Trigonal MnCuTi2O6 from first principles

MnCuTi2O6 was built from MnFeTi2O6 (R3; itself made from BiFeO3 by substitution) by replacing Fe by Co, then replacing Co by Cu.

PBEsol: plane-wave DFT (VASP), gave the structure
PET-OMat-S: machine-learned potential, relaxed for itself

Computing times, on virtual CPUs of a shared server
Method | k-points | One run
PBEsol (VASP) | 8×8×8 | 3.5 min on 6 CPUs
PET-OMat-S | n/a | under 1 s on 1 CPU
One run is the wall time to compute the 10-atom cell from scratch, at fixed geometry with those k-points, plus any analysis of its bands, orbitals and charges, which differs between methods.

A machine-learned potential finds that this structure, once disturbed, distorts and gains at least 14 meV per atom. The density of states is a broadened average over interpolated bands, and can be 20% or more from the value at the Fermi level itself. PBEsol often misses the gap of magnetic compounds like this one. The formation energy's elemental references include antiferromagnetic fcc Mn. Bulk MnCuTi2O6 was computed with one antiparallel order, which can lower its symmetry. At its relaxed geometry under PBEsol, the parallel order ends within 15 meV per magnetic atom, so the true order is left open.

Formation energy (eV/atom): PBEsol gives −2.310
Spin moment per atom (μB): PBEsol gives 0.40
Volume per atom (Å³): PBEsol gives 10.06, PET-OMat-S gives 10.80
Density of states at E_F (states/eV per atom): PBEsol gives 0.30

It has no band gap in PBEsol, and the states at the Fermi level are mainly Mn d, Ti d and O p.

At 0 K, PET-OMat-S finds it unstable, with imaginary vibration at the zone centre (down to 156i cm⁻¹).

{"space_group": "R3 (No. 146, hexagonal axes)", "abc_angstrom": [5.017, 5.017, 13.852], "angles": [90, 90, 120], "sites": [["O", "9b", 0.6554, 0.0061, 0.2222], ["O", "9b", 0.0524, 0.3519, 0.0503], ["Ti", "3a", 0, 0, 0.4901], ["Ti", "3a", 0, 0, 0.9839], ["Mn", "3a", 0, 0, 0.2863], ["Cu", "3a", 0, 0, 0.7683]]}